Relaxed structures: SnPb5Si2

Hydrostatic pressure was applied to SnPb5Si2. The atoms and the lattice relaxed at each pressure.

SnPb5Si2 (P3m1), at 1.5 GPa, relaxed in PBE:
{"group": "P3m1", "cell": {"a": 4.585, "c": 15.311}, "sites": [["Pb", "1a", 0, 0, 0.9103], ["Pb", "1b", "1/3", "2/3", 0.1727], ["Pb", "1b", "1/3", "2/3", 0.3705], ["Pb", "1c", "2/3", "1/3", 0.6265], ["Pb", "1c", "2/3", "1/3", 0.8243], ["Si", "1a", 0, 0, 0.4228], ["Si", "1a", 0, 0, 0.5745], ["Sn", "1a", 0, 0, 0.0985]]}

SnPb5Si2 (P3m1), at 3 GPa, relaxed in PBE:
{"group": "P3m1", "cell": {"a": 4.524, "c": 15.166}, "sites": [["Pb", "1a", 0, 0, 0.9104], ["Pb", "1b", "1/3", "2/3", 0.1733], ["Pb", "1b", "1/3", "2/3", 0.3703], ["Pb", "1c", "2/3", "1/3", 0.6267], ["Pb", "1c", "2/3", "1/3", 0.8237], ["Si", "1a", 0, 0, 0.4224], ["Si", "1a", 0, 0, 0.5748], ["Sn", "1a", 0, 0, 0.0983]]}

SnPb5Si2 (P3m1), at 6 GPa, relaxed in PBE:
{"group": "P3m1", "cell": {"a": 4.42, "c": 14.973}, "sites": [["Pb", "1a", 0, 0, 0.911], ["Pb", "1b", "1/3", "2/3", 0.1748], ["Pb", "1b", "1/3", "2/3", 0.37], ["Pb", "1c", "2/3", "1/3", 0.6271], ["Pb", "1c", "2/3", "1/3", 0.8223], ["Si", "1a", 0, 0, 0.4222], ["Si", "1a", 0, 0, 0.575], ["Sn", "1a", 0, 0, 0.0977]]}
